Computed properties of Ru4Co2PtNi (Amm2)

This crystal was modelled from Fe4Co2PdNi (Amm2; itself made from CoFe by substitution) by replacing Fe by Ru, then replacing Pd by Pt.

How was it computed?
Structure relaxed by r2SCAN in a DFT program. Relaxed separately: PBEsol and the machine-learned potential PET-OMat-S.

Computing times, on virtual CPUs of a shared AMD EPYC server
Method | k-points | One run
r2SCAN | 8×8×8 | 5.2 min on 2 CPUs
PBEsol | 8×8×8 | 76 s on 2 CPUs
r2SCAN+rVV10 | 8×8×8 | 2.9 min on 4 CPUs
HSE06 | 7×7×7 | 8.1 min on 12 CPUs
PET-OMat-S | n/a | under 1 s on 1 CPU
PBEsol+DMFT (w2dynamics) | 10×8×8 | not given
One run is the wall time to compute the 8-atom cell from scratch, at fixed geometry with those k-points, plus any analysis of its bands, orbitals and charges, which differs between methods. DMFT's k-points and times are for primitive cells, which can have fewer atoms, and one run covers its bands and all the iterations of its loop.

r2SCAN tends to overstate a metal's moments. Bulk Ru4Co2PtNi was computed with parallel spins. At its relaxed geometry under PBEsol, one antiparallel start ends within 15 meV per magnetic atom, so the true order is left open. That test may not hold for r2SCAN, which finds much larger moments.

What does the calculation predict?
Property | Method and value
Formation energy (eV/atom) | r2SCAN gives 0.125, PBEsol gives 0.114, PET-OMat-S gives 0.119
Spin moment per atom (μB) | r2SCAN gives 0.73, PBEsol gives 0.36
Volume per atom (Å³) | r2SCAN gives 12.85, PBEsol gives 12.50, PET-OMat-S gives 12.96
Bulk modulus (GPa) | r2SCAN gives 262, PBEsol gives 288, PET-OMat-S gives 236

It has no band gap in r2SCAN, and the states at the Fermi level are mainly Ru d and Co d. Dynamical mean-field theory (PBEsol+DMFT in w2dynamics; U = 7.3 eV and J = 0.88 eV on Co d; U = 8.5 eV and J = 0.93 eV on Ni d; U = 4.7 eV and J = 0.62 eV on Ru d) describes the paramagnet at 600 K. Such results depend on U and J. The paramagnet is a Fermi liquid. It has a mass enhancement of 1.7 and unscreened d moments of up to 0.8 μB.

What is known of its stability?
At 0 K, PBEsol finds no imaginary vibration at the zone centre. In r2SCAN it is unstable against its elements.

Where are the atoms?
data_Ru4Co2PtNi
_symmetry_space_group_name_H-M 'Amm2'
_symmetry_Int_Tables_number 38
_cell_length_a 4.228
_cell_length_b 5.323
_cell_length_c 9.134
_cell_angle_alpha 90
_cell_angle_beta 90
_cell_angle_gamma 90
loop_
_atom_site_label
_atom_site_fract_x
_atom_site_fract_y
_atom_site_fract_z
Ru1 0 0.248 0.2068
Ru2 0.5 0.2368 0.0461
Co1 0.5 0 0.792
Co2 0 0 0.9529
Ni1 0.5 0 0.2944
Pt1 0 0 0.4547